Relaxed structures: Ga4Al4N7P

One point defect at a time was put into Ga4Al4N7P: N vacancy (site 2 of 7); N vacancy (site 7 of 7). The perfect cell has 32 atoms. Its lattice was held, and the atoms relaxed.

Ga4Al4N7P (Cm), relaxed in r2SCAN:
{"group": "Cm", "cell": {"a": 21.733, "b": 3.23, "c": 5.601, "beta": 104.71}, "sites": [["Al", "2a", 0.1275, 0.5, 0.2991], ["Al", "2a", 0.1296, 0, 0.7926], ["Al", "2a", 0.2445, 0.5, 0.0762], ["Al", "2a", 0.3639, 0.5, 0.4951], ["Ga", "2a", 0.0016, 0, 0.3385], ["Ga", "2a", 0.0154, 0.5, 0.8478], ["Ga", "2a", 0.2487, 0, 0.5815], ["Ga", "2a", 0.3695, 0, 0.0647], ["N", "2a", 0.0366, 0.5, 0.2118], ["N", "2a", 0.0407, 0, 0.7002], ["N", "2a", 0.1546, 0.5, 0.9891], ["N", "2a", 0.1555, 0, 0.4879], ["N", "2a", 0.2738, 0, 0.9525], ["N", "2a", 0.2748, 0.5, 0.4267], ["N", "2a", 0.4044, 0.5, 0.2445], ["P", "2a", 0.4084, 0, 0.7418]]}

Ga4Al4N7P (Cm), relaxed in r2SCAN+D3(BJ):
{"group": "Cm", "cell": {"a": 21.662, "b": 3.219, "c": 5.583, "beta": 104.71}, "sites": [["Al", "2a", 0.1276, 0.5, 0.2992], ["Al", "2a", 0.1297, 0, 0.7926], ["Al", "2a", 0.2445, 0.5, 0.0762], ["Al", "2a", 0.3638, 0.5, 0.495], ["Ga", "2a", 0.0015, 0, 0.3383], ["Ga", "2a", 0.0155, 0.5, 0.8479], ["Ga", "2a", 0.2488, 0, 0.5817], ["Ga", "2a", 0.3694, 0, 0.0647], ["N", "2a", 0.0365, 0.5, 0.2119], ["N", "2a", 0.0407, 0, 0.6999], ["N", "2a", 0.1545, 0.5, 0.9891], ["N", "2a", 0.1555, 0, 0.4879], ["N", "2a", 0.2738, 0, 0.9525], ["N", "2a", 0.2748, 0.5, 0.4267], ["N", "2a", 0.4045, 0.5, 0.2445], ["P", "2a", 0.4085, 0, 0.742]]}

A neutral N vacancy (site 2 of 7) in Ga4Al4N7P (Cm), 32-atom cell, relaxed in r2SCAN:
31
Lattice="0 6.4592 0 1.4287 3.2296 -5.4156 -10.8665 1.6148 -0.0137" pbc="T T T"
N -1.957 4.846 -5.368
N -1.982 8.073 -5.387
N -4.614 6.449 -5.189
N -4.612 9.699 -5.189
Ga 0.898 4.834 -4.589
Ga 0.907 8.085 -4.585
Al -1.702 3.237 -4.307
Al -1.689 6.453 -4.307
P -7.776 6.389 -3.99
P -7.769 9.757 -3.988
N 0.101 3.227 -3.803
N 0.126 6.462 -3.808
Ga -4.627 3.279 -3.159
Ga -4.622 6.41 -3.16
N -2.7 3.236 -2.652
N -2.692 6.455 -2.654
Al -7.201 8.072 -2.703
Al -6.975 4.845 -2.556
N -5.366 8.072 -2.333
Ga 0.449 3.228 -1.844
Ga 0.443 6.461 -1.841
Al -2.362 1.616 -1.628
Al -2.345 4.844 -1.631
N -8.439 4.844 -1.354
N -8.454 8.074 -1.353
N -0.497 1.614 -1.148
N -0.491 4.845 -1.144
Al -5.215 1.616 -0.437
Ga -7.957 3.232 -0.375
Al -5.259 4.843 -0.356
Ga -7.955 6.456 -0.376

A neutral N vacancy (site 2 of 7) in Ga4Al4N7P (Cm), 32-atom cell, relaxed in PBEsol:
31
Lattice="0 6.4553 0 1.4304 3.2276 -5.4178 -10.8793 1.6138 -0.0137" pbc="T T T"
N -1.957 4.843 -5.372
N -1.98 8.069 -5.39
N -4.623 6.444 -5.187
N -4.621 9.693 -5.187
Ga 0.894 4.831 -4.594
Ga 0.904 8.08 -4.589
Al -1.707 3.235 -4.308
Al -1.692 6.449 -4.309
P -7.791 6.372 -3.993
P -7.782 9.764 -3.99
N 0.101 3.225 -3.801
N 0.129 6.458 -3.807
Ga -4.638 3.281 -3.158
Ga -4.633 6.403 -3.16
N -2.708 3.234 -2.655
N -2.7 6.45 -2.657
Al -7.21 8.066 -2.706
Al -6.955 4.843 -2.543
N -5.37 8.067 -2.336
Ga 0.455 3.226 -1.843
Ga 0.446 6.457 -1.84
Al -2.367 1.615 -1.631
Al -2.347 4.841 -1.634
N -8.449 4.841 -1.359
N -8.471 8.069 -1.354
N -0.496 1.614 -1.15
N -0.487 4.842 -1.145
Al -5.222 1.615 -0.438
Ga -7.964 3.231 -0.377
Al -5.261 4.84 -0.36
Ga -7.963 6.452 -0.378

A neutral N vacancy (site 2 of 7) in Ga4Al4N7P (Cm), 32-atom cell, relaxed in r2SCAN+D3(BJ):
31
Lattice="0 6.4377 0 1.4242 3.2189 -5.3979 -10.8311 1.6094 -0.0133" pbc="T T T"
N -1.95 4.83 -5.351
N -1.975 8.047 -5.369
N -4.599 6.427 -5.172
N -4.597 9.667 -5.172
Ga 0.894 4.817 -4.575
Ga 0.904 8.058 -4.57
Al -1.698 3.226 -4.293
Al -1.684 6.432 -4.293
P -7.751 6.364 -3.976
P -7.744 9.729 -3.973
N 0.1 3.216 -3.788
N 0.126 6.441 -3.795
Ga -4.609 6.384 -3.151
Ga -4.615 3.273 -3.149
Al -7.178 8.045 -2.696
N -2.694 3.226 -2.643
N -2.685 6.432 -2.646
Al -6.944 4.83 -2.543
N -5.347 8.045 -2.327
Ga 0.45 3.217 -1.837
Ga 0.444 6.44 -1.834
Al -2.355 1.611 -1.624
Al -2.336 4.828 -1.626
N -8.412 4.828 -1.35
N -8.428 8.047 -1.349
N -0.495 1.609 -1.145
N -0.488 4.829 -1.14
Al -5.198 1.61 -0.437
Ga -7.931 3.222 -0.373
Al -5.241 4.827 -0.357
Ga -7.93 6.434 -0.375

A neutral N vacancy (site 7 of 7) in Ga4Al4N7P (Cm), 32-atom cell, spin-polarized, relaxed in r2SCAN:
31
Lattice="0 6.4592 0 1.4287 3.2296 -5.4156 -10.8665 1.6148 -0.0137" pbc="T T T"
N -1.983 4.849 -5.325
N -1.979 8.069 -5.326
N -4.629 9.688 -5.321
N -4.599 6.46 -5.185
Ga 0.872 4.834 -4.525
Ga 0.859 8.081 -4.539
Al -1.785 3.23 -4.306
Al -1.698 6.458 -4.264
P -7.818 9.698 -4.085
P -7.804 6.455 -4.002
N 0.101 6.458 -3.763
N 0.021 3.228 -3.744
Ga -4.379 3.232 -3.255
Ga -4.572 6.46 -3.168
Al -7.164 4.808 -2.706
Al -7.162 8.114 -2.72
N -2.679 6.46 -2.599
N -5.308 4.805 -2.368
N -5.308 8.116 -2.373
Ga 0.425 3.221 -1.791
Ga 0.466 6.464 -1.81
Al -2.331 1.588 -1.51
Al -2.332 4.868 -1.518
N -8.456 4.82 -1.376
N -8.434 8.099 -1.378
N -0.486 1.596 -1.091
N -0.485 4.857 -1.109
Al -5.226 1.626 -0.467
Al -5.223 4.834 -0.465
Ga -7.956 3.23 -0.364
Ga -7.949 6.459 -0.436

A neutral N vacancy (site 7 of 7) in Ga4Al4N7P (Cm), 32-atom cell, spin-polarized, relaxed in PBEsol:
31
Lattice="0 6.4553 0 1.4304 3.2276 -5.4178 -10.8793 1.6138 -0.0137" pbc="T T T"
N -1.976 4.85 -5.342
N -1.972 8.06 -5.343
N -4.613 9.682 -5.256
N -4.609 6.456 -5.178
Ga 0.857 8.073 -4.558
Ga 0.871 4.836 -4.547
Al -1.762 3.228 -4.315
Al -1.696 6.454 -4.277
P -7.833 9.69 -4.085
P -7.821 6.449 -4.006
N 0.04 3.227 -3.754
N 0.105 6.455 -3.769
Ga -4.385 3.228 -3.205
Ga -4.589 6.456 -3.17
Al -7.175 4.805 -2.699
Al -7.174 8.105 -2.712
N -2.692 6.456 -2.625
N -5.314 4.808 -2.354
N -5.315 8.105 -2.358
Ga 0.437 3.223 -1.801
Ga 0.464 6.46 -1.816
Al -2.35 4.879 -1.555
Al -2.349 1.576 -1.549
N -8.47 4.822 -1.365
N -8.452 8.088 -1.368
N -0.499 1.607 -1.112
N -0.499 4.848 -1.126
Al -5.232 1.623 -0.45
Ga -7.964 3.227 -0.362
Al -5.228 4.832 -0.447
Ga -7.943 6.456 -0.42

A neutral N vacancy (site 7 of 7) in Ga4Al4N7P (Cm), 32-atom cell, spin-polarized, relaxed in r2SCAN+D3(BJ):
31
Lattice="0 6.4377 0 1.4242 3.2189 -5.3979 -10.8311 1.6094 -0.0133" pbc="T T T"
N -1.976 4.834 -5.307
N -1.972 8.041 -5.308
N -4.613 9.656 -5.303
N -4.585 6.439 -5.168
Ga 0.867 4.818 -4.51
Ga 0.851 8.055 -4.526
Al -1.782 3.22 -4.288
Al -1.694 6.436 -4.249
P -7.796 9.666 -4.075
P -7.78 6.433 -3.987
N 0.019 3.217 -3.729
N 0.1 6.437 -3.749
Ga -4.359 3.222 -3.244
Ga -4.557 6.439 -3.159
Al -7.138 4.79 -2.697
Al -7.136 8.09 -2.712
N -2.671 6.439 -2.589
N -5.286 4.787 -2.361
N -5.286 8.092 -2.366
Ga 0.426 3.21 -1.784
Ga 0.464 6.443 -1.804
Al -2.326 1.587 -1.508
Al -2.327 4.847 -1.517
N -8.429 4.803 -1.371
N -8.408 8.073 -1.374
N -0.485 1.592 -1.087
N -0.485 4.84 -1.107
Al -5.209 1.621 -0.466
Al -5.205 4.817 -0.463
Ga -7.93 3.219 -0.361
Ga -7.923 6.438 -0.436
